Computed properties of Hf3CoNi2P3 (Amm2)

Hf3CoNi2P3 was modelled from Mn3CoNi2P3 (Amm2; itself made from MnNiP by substitution) by replacing Mn by Hf.

How was it computed?
Structure relaxed by PBE in the program GPAW. Relaxed separately: the machine-learned potential PET-OMat-S.

Computing times, on virtual CPUs of a shared server
Method | k-points | One run
PBE (GPAW) | 9×6×6 | 2 min on 8 CPUs
r2SCAN (VASP) | 9×6×6 | not given
PET-OMat-S | n/a | under 1 s on 1 CPU
One run is the wall time to compute the 9-atom cell from scratch, at fixed geometry with those k-points, plus any analysis of its bands, orbitals and charges, which differs between methods.

The density of states is a broadened average over interpolated bands, and can be 20% or more from the value at the Fermi level itself. The properties listed below are for a state with no moment on Co or Ni. The formation energy's elemental references include orthorhombic P.

Where are the atoms?
data_Hf3CoNi2P3
_symmetry_space_group_name_H-M 'Amm2'
_symmetry_Int_Tables_number 38
_cell_length_a 3.716
_cell_length_b 10.957
_cell_length_c 6.206
_cell_angle_alpha 90
_cell_angle_beta 90
_cell_angle_gamma 90
loop_
_atom_site_label
_atom_site_fract_x
_atom_site_fract_y
_atom_site_fract_z
P1 0 0 0.0074
P2 0.5 0.1634 0.4966
Hf1 0 0.2056 0.2021
Hf2 0 0 0.5917
Co1 0.5 0 0.2553
Ni1 0.5 0.372 0.3742

What is known of its stability?
At 0 K, PET-OMat-S finds no imaginary vibration in a supercell of 72 atoms.

What does the calculation predict?
Property | Method and value
Formation energy (eV/atom) | PBE gives −1.019, PET-OMat-S gives −1.012
Volume per atom (Å³) | PBE gives 14.04, PET-OMat-S gives 13.95
Bulk modulus (GPa) | PET-OMat-S gives 179
Density of states at E_F (states/eV per atom) | PBE gives 0.57

It has no band gap in PBE, and the states at the Fermi level are mainly Hf d, Ni d and Co d.